Relaxed structures from a DFT study of B on O's site in HfSiO4 (I41/amd)

They can include metastable forms and reference structures, such as a clean host or a free molecule. Learned potentials proposed many of the starting structures, and made any amorphous part.

A periodic cell (BHf16O63Si16, charge +4, atomic moments summing to 0.5 μB), relaxed in r2SCAN:
96
Lattice="6.5812 -6.5812 5.9708 6.5812 6.5812 5.9708 -6.5812 -6.5812 5.9708" pbc="T T T"
O -1.225 -1.73 2.653
O 1.217 -1.706 2.715
Hf 3.26 1.635 3.742
Si -0.035 -1.676 3.783
O 3.34 -2.904 4.215
O 3.268 -0.455 4.174
O -0.038 -0.441 4.829
O -0.025 -2.883 4.856
Hf -0.024 -4.937 5.266
Si 3.266 -1.665 5.271
O 2.109 -4.914 5.61
O 2.047 1.634 5.63
O 4.486 1.628 5.643
O -4.506 -4.961 5.658
O -2.083 -4.916 5.661
O 4.563 -5.343 5.789
B 5.295 -6.581 5.996
O 2.052 -1.667 6.368
O 4.482 -1.667 6.354
Hf -0.037 -1.629 6.746
Si 3.265 1.618 6.708
Si 3.193 -5.003 6.777
Si -3.281 -4.925 6.753
Hf 6.549 -1.629 6.758
Hf 6.75 4.692 6.879
O 6.293 -6.291 7.107
O 0.019 -6.13 7.14
O 6.544 -3.802 7.074
O 0.009 -3.693 7.167
O 6.549 0.381 7.151
O 6.539 2.764 7.17
O -3.289 -6.148 7.823
O 3.299 -3.82 7.845
O -3.328 -3.708 7.823
O 3.266 0.435 7.824
O 3.335 2.864 7.774
Si 6.482 -4.974 8.201
Si -0.009 -4.915 8.23
Hf 3.257 -1.614 8.238
Hf 3.243 -8.354 8.294
Hf -3.246 -8.198 8.27
Si 6.553 1.549 8.257
O -1.212 -8.179 8.62
O 1.219 -8.178 8.637
O 5.333 -1.671 8.65
O 7.768 -1.681 8.612
O -1.278 -1.638 8.649
O 1.167 -1.524 8.744
O 7.733 -5.037 9.224
O 5.271 -4.983 9.268
O -1.225 -4.907 9.313
O 1.223 -4.942 9.302
O 5.349 1.604 9.33
O 7.777 1.629 9.305
Hf 9.811 1.661 9.625
Si -0.009 -8.119 9.69
Si 6.566 -1.666 9.714
Si -0.098 -1.607 9.747
Hf 3.328 1.624 9.719
Hf 3.253 -4.839 9.841
O 3.283 -6.988 10.019
O 3.239 -9.435 10.13
O 3.252 -2.814 10.142
O 3.293 -0.398 10.145
O 9.794 -0.404 10.079
O 9.887 -2.861 10.184
O -0.01 -9.336 10.775
O -0.029 -6.954 10.797
O 6.594 -2.885 10.786
O 6.603 -0.448 10.802
O -0.033 -2.779 10.873
Hf 0.162 -11.265 11.073
Si 3.264 -8.171 11.18
Hf -0.048 -4.951 11.192
Hf 6.564 -4.951 11.206
Si 3.304 -1.603 11.224
Si 9.8 -1.595 11.158
O 2.037 -4.893 11.643
O 4.477 -4.89 11.628
O 11.134 -1.234 12.224
O 2.04 -8.179 12.251
O 4.473 -8.185 12.265
O 2.077 -1.589 12.305
O 4.508 -1.636 12.301
O 8.728 -1.617 12.361
Si 3.265 -4.901 12.71
Hf 6.565 -1.636 12.677
O 6.533 -6.129 13.118
O 6.578 -3.688 13.102
O 3.277 -6.123 13.77
O 3.247 -3.686 13.789
Hf 3.248 -8.219 14.147
Si 6.549 -4.899 14.172
O 7.806 -4.876 15.24
O 5.366 -4.847 15.305
O 6.267 -6.878 16.825
